Relaxed structures: Sc4GaAl2N7

In Sc4GaAl2N7, one Sc atom in 12 (site 3 of 4) was replaced by Ti or Pb. All runs used one cell of 42 atoms, in which the atoms and the lattice relaxed.

Ti substituting for Sc (site 3 of 4) in Sc4GaAl2N7 (Cm), 1 in 12, relaxed in r2SCAN:
42
Lattice="-2.8375 0 6.956 6.6947 4.5913 -0.0179 -6.6947 4.5913 0.0179" pbc="T T T"
Al 6.674 4.591 -0.014
N 4.62 4.591 0.339
N -2.058 3.111 0.407
N -2.058 6.072 0.407
Sc -4.215 3.066 0.973
Sc 2.463 4.591 0.952
Sc -4.215 6.116 0.973
N 0.332 1.529 1.403
N 0.261 4.591 1.421
N 0.332 7.654 1.403
Sc -1.759 1.54 1.934
Sc -1.759 7.643 1.934
Ti -1.733 4.591 1.981
N 2.825 3.061 2.534
N -3.807 4.591 2.545
N 2.825 6.121 2.534
Sc 0.717 3.057 3.007
Sc -5.976 4.591 3.026
Sc 0.717 6.125 3.007
N -1.445 3.108 3.426
N -1.445 6.074 3.426
N 5.264 4.591 3.454
Ga -3.558 3.057 3.997
Ga 3.153 4.591 3.953
Ga -3.558 6.125 3.997
N -5.585 3.058 4.595
N 1.115 4.591 4.564
N -5.585 6.125 4.595
Sc -1.126 1.533 4.992
Sc -1.13 4.591 4.992
Sc -1.126 7.65 4.992
N -3.254 4.591 5.548
N -3.256 1.547 5.552
N -3.256 7.636 5.552
Al 1.479 3.08 5.915
Al 1.479 6.103 5.915
Al -5.207 4.591 5.965
N -0.769 3.064 6.466
N -7.472 4.591 6.478
N -0.769 6.119 6.466
Al -2.876 3.056 6.954
Al -2.876 6.126 6.954

Ti substituting for Sc (site 3 of 4) in Sc4GaAl2N7 (Cm), 1 in 12, relaxed in PBEsol:
42
Lattice="-2.8265 0 6.9276 6.6637 4.577 -0.02 -6.6637 4.577 0.02" pbc="T T T"
Al -0.032 3.047 0.001
Al 6.647 4.577 -0.015
Al -0.032 6.107 0.001
N 4.596 4.577 0.347
N -2.051 3.102 0.418
N -2.051 6.052 0.418
Sc -4.191 3.057 0.977
Sc 2.455 4.577 0.956
Sc -4.191 6.097 0.977
N 0.337 1.525 1.402
N 0.268 4.577 1.419
N 0.337 7.629 1.402
Sc -1.748 1.534 1.925
Sc -1.748 7.62 1.925
Ti -1.724 4.577 1.968
N 2.811 3.051 2.513
N -3.789 4.577 2.525
N 2.811 6.103 2.513
Sc 0.712 3.049 2.993
Sc -5.948 4.577 3.014
Sc 0.712 6.105 2.993
N -1.434 3.1 3.408
N 5.245 4.577 3.435
N -1.434 6.054 3.408
Ga 3.134 4.577 3.939
Ga -3.545 3.047 3.982
Ga -3.545 6.107 3.982
N 1.098 4.577 4.538
N -5.57 3.049 4.573
N -5.57 6.105 4.573
Sc -1.123 1.528 4.965
Sc -1.126 4.577 4.965
Sc -1.123 7.626 4.965
N -3.244 1.54 5.531
N -3.241 4.577 5.528
N -3.244 7.614 5.531
Al 1.444 3.068 5.898
Al -5.213 4.577 5.945
Al 1.444 6.086 5.898
N -0.752 3.054 6.432
N -7.422 4.577 6.447
N -0.752 6.1 6.432

Pb substituting for Sc (site 3 of 4) in Sc4GaAl2N7 (Cm), 1 in 12, relaxed in r2SCAN:
42
Lattice="-2.8658 0 7.0357 6.7404 4.618 -0.0269 -6.7404 4.618 0.0269" pbc="T T T"
N -2.075 3.066 0.305
N 4.652 4.618 0.337
N -2.075 6.17 0.305
Sc -4.284 3.068 0.976
Sc 2.486 4.618 0.962
Sc -4.284 6.168 0.976
N 0.319 1.547 1.416
N 0.349 4.618 1.38
N 0.319 7.689 1.416
Sc -1.774 1.526 1.975
Pb -1.788 4.618 1.985
Sc -1.774 7.71 1.975
N 2.841 3.073 2.561
N -3.927 4.618 2.637
N 2.841 6.163 2.561
Sc 0.739 3.063 3.057
Sc -6.044 4.618 3.055
Sc 0.739 6.173 3.057
N 5.293 4.618 3.477
N -1.454 3.038 3.558
N -1.454 6.198 3.558
Ga 3.184 4.618 3.992
Ga -3.594 3.049 4.083
Ga -3.594 6.187 4.083
N -5.627 3.077 4.641
N 1.111 4.618 4.619
N -5.627 6.159 4.641
Sc -1.123 1.526 5.065
Sc -1.132 4.618 5.086
Sc -1.123 7.71 5.065
N -3.283 1.535 5.606
N -3.272 4.618 5.599
N -3.283 7.701 5.606
Al 1.502 3.108 5.977
Al -5.219 4.618 5.977
Al 1.502 6.128 5.977
N -0.807 3.076 6.549
N -0.807 6.16 6.549
N -7.555 4.618 6.582
Al -2.873 3.057 7.008
Al 3.845 4.618 7.007
Al -2.873 6.179 7.008

Pb substituting for Sc (site 3 of 4) in Sc4GaAl2N7 (Cm), 1 in 12, relaxed in PBEsol:
42
Lattice="-2.8498 0 7.0086 6.7036 4.6072 -0.0264 -6.7036 4.6072 0.0264" pbc="T T T"
N -2.066 3.054 0.309
N 4.623 4.607 0.349
N -2.066 6.16 0.309
Sc -4.253 3.06 0.978
Sc 2.48 4.607 0.965
Sc -4.253 6.155 0.978
N 0.326 1.544 1.414
N 0.36 4.607 1.375
N 0.326 7.671 1.414
Sc -1.762 1.521 1.966
Pb -1.776 4.607 1.98
Sc -1.762 7.693 1.966
N 2.827 3.064 2.541
N 2.827 6.15 2.541
N -3.911 4.607 2.623
Sc 0.735 3.055 3.044
Sc -6.012 4.607 3.04
Sc 0.735 6.159 3.044
N -1.439 3.025 3.548
N 5.272 4.607 3.463
N -1.439 6.189 3.548
Ga 3.165 4.607 3.979
Ga -3.579 3.042 4.07
Ga -3.579 6.173 4.07
N -5.606 3.069 4.615
N 1.096 4.607 4.592
N -5.606 6.145 4.615
Sc -1.118 1.522 5.04
Sc -1.118 7.692 5.04
Sc -1.126 4.607 5.061
N -3.265 1.528 5.588
N -3.255 4.607 5.58
N -3.265 7.686 5.588
Al 1.457 3.1 5.961
Al -5.229 4.607 5.961
Al 1.457 6.114 5.961
N -0.774 3.069 6.516
N -7.479 4.607 6.548
N -0.774 6.145 6.516
Al -2.856 3.05 6.981
Al 3.823 4.607 6.981
Al -2.856 6.165 6.981
